Relaxed structures: Ba3SrCa4Sn4

Superlattices of Ba3SrCa4Sn4 and Ba3SrCa4Si4 were built with (010) interfaces. Each has n planes of Sn and then n of Si, and n was varied. Indices refer to the conventional cell of the ordered crystal (Pm). Each stands free: its atoms and lattice relaxed, so the two kinds of layer share one in-plane lattice. The two pure crystals are given unstrained, in the same structure.

Ba3SrCa4Sn4 (Pm), relaxed in r2SCAN (VASP):
{"group": "Pm", "cell": {"a": 8.789, "b": 5.283, "c": 9.67, "beta": 90.22}, "sites": [["Ba", "1a", 0.0204, 0, 0.8159], ["Ba", "1b", 0.4813, 0.5, 0.3202], ["Ba", "1b", 0.9788, 0.5, 0.1834], ["Ca", "1a", 0.149, 0, 0.429], ["Ca", "1a", 0.6412, 0, 0.0701], ["Ca", "1b", 0.355, 0.5, 0.9256], ["Ca", "1b", 0.8538, 0.5, 0.5738], ["Sn", "1a", 0.2725, 0, 0.1072], ["Sn", "1a", 0.7731, 0, 0.3962], ["Sn", "1b", 0.2302, 0.5, 0.6079], ["Sn", "1b", 0.7213, 0.5, 0.8894], ["Sr", "1a", 0.5234, 0, 0.6813]]}

Ba3SrCa4Sn2Si2 (Pm), 1 + 1 superlattice, relaxed in PBEsol (GPAW):
{"group": "Pm", "cell": {"a": 8.489, "b": 5.089, "c": 9.352, "beta": 90.24}, "sites": [["Ba", "1a", 0.9737, 0, 0.1786], ["Ba", "1b", 0.0221, 0.5, 0.8173], ["Ba", "1b", 0.5172, 0.5, 0.6794], ["Ca", "1a", 0.3644, 0, 0.9204], ["Ca", "1a", 0.856, 0, 0.5813], ["Ca", "1b", 0.1497, 0.5, 0.4359], ["Ca", "1b", 0.6499, 0.5, 0.0638], ["Si", "1a", 0.2238, 0, 0.607], ["Si", "1a", 0.7247, 0, 0.8908], ["Sn", "1b", 0.2784, 0.5, 0.1121], ["Sn", "1b", 0.768, 0.5, 0.3913], ["Sr", "1a", 0.4721, 0, 0.3221]]}

Ba3SrCa4Sn2Si2 (P1), 2 + 2 superlattice, relaxed in PBEsol (GPAW):
24
Lattice="0.0246 -8.4811 0.0033 -9.3029 -0.0095 0.0017 0.0019 0.0039 -10.2255" pbc="T T T"
Ba -1.605 -8.242 -8.897
Ca -5.328 -7.246 -8.851
Si -8.271 -6.138 -8.912
Sr -2.999 -3.994 -8.902
Ca -8.608 -3.078 -8.852
Si -5.634 -1.898 -8.916
Ca -0.715 -5.443 -6.47
Ca -3.924 -1.221 -6.486
Si -3.611 -6.568 -6.418
Ba -6.225 -4.453 -6.444
Si -1.05 -2.405 -6.42
Ba -7.679 -0.249 -6.444
Ba -1.754 -8.341 -3.874
Ca -5.281 -7.181 -3.931
Sn -8.329 -6.177 -3.858
Sr -2.889 -4.078 -3.875
Ca -8.656 -3.005 -3.933
Sn -5.58 -1.925 -3.858
Sn -0.983 -2.358 -1.252
Sn -3.664 -6.531 -1.247
Ca -0.646 -5.509 -1.186
Ba -6.367 -4.365 -1.222
Ca -3.978 -1.276 -1.172
Ba -7.541 -0.159 -1.227

Ba3SrCa4Si4 (Pm), relaxed in PBEsol (GPAW):
{"group": "Pm", "cell": {"a": 8.339, "b": 4.982, "c": 9.054, "beta": 90.03}, "sites": [["Ba", "1a", 0.4776, 0, 0.674], ["Ba", "1a", 0.9725, 0, 0.8228], ["Ba", "1b", 0.0266, 0.5, 0.1796], ["Ca", "1a", 0.3565, 0, 0.0757], ["Ca", "1a", 0.8553, 0, 0.4244], ["Ca", "1b", 0.1475, 0.5, 0.5742], ["Ca", "1b", 0.6397, 0.5, 0.9277], ["Si", "1a", 0.2256, 0, 0.3918], ["Si", "1a", 0.7169, 0, 0.1116], ["Si", "1b", 0.2767, 0.5, 0.8935], ["Si", "1b", 0.7767, 0.5, 0.6046], ["Sr", "1b", 0.5284, 0.5, 0.3201]]}
